Trigonal Zn2PF from first principles

The starting structure is that of ZnS (F-43m), with S replaced by equal parts of P and F in one ordered arrangement.

PBEsol: plane-wave DFT (VASP), gave the structure
SevenNet-l3i5: machine-learned potential, relaxed for itself

Computing times, on virtual CPUs of a shared server
Method | k-points | One run
PBEsol (VASP) | 12×12×12 | 3.5 min on 2 CPUs
SevenNet-l3i5 | n/a | under 1 s on 1 CPU
One run is the wall time to compute the 4-atom cell from scratch, at fixed geometry with those k-points, plus any analysis of its bands, orbitals and charges, which differs between methods.

A machine-learned potential finds that this structure, once disturbed, distorts and gains at least 145 meV per atom. The density of states is a broadened average over interpolated bands, and can be 20% or more from the value at the Fermi level itself. The formation energy's elemental references include orthorhombic P. The Fermi velocity is from interpolated bands, which at times puts it 10 to 20% too low.

Method | Formation energy (eV/atom) | Volume per atom (Å³) | Density of states at E_F (states/eV per atom) | Mean Fermi velocity (10⁵ m/s)
PBEsol | −0.705 | 17.20 | 0.18 | 4.8
SevenNet-l3i5 | −0.771 | 18.87 | n/a | n/a

It has no band gap in PBEsol, and the states at the Fermi level are mainly P p and Zn p.

At 0 K, SevenNet-l3i5 finds it unstable, with imaginary vibration at the zone centre (down to 132i cm⁻¹).

The crystal is trigonal (R3m). Its primitive cell in fractional coordinates:
a, b, c = 3.891, 3.891, 5.707 Å; α, β, γ = 109.93°, 109.93°, 60°
F 0.3699 0.3699 0.1097
P 0.8633 0.8633 0.5899
Zn 0.0076 0.0076 0.0227
Zn 0.5092 0.5092 0.5277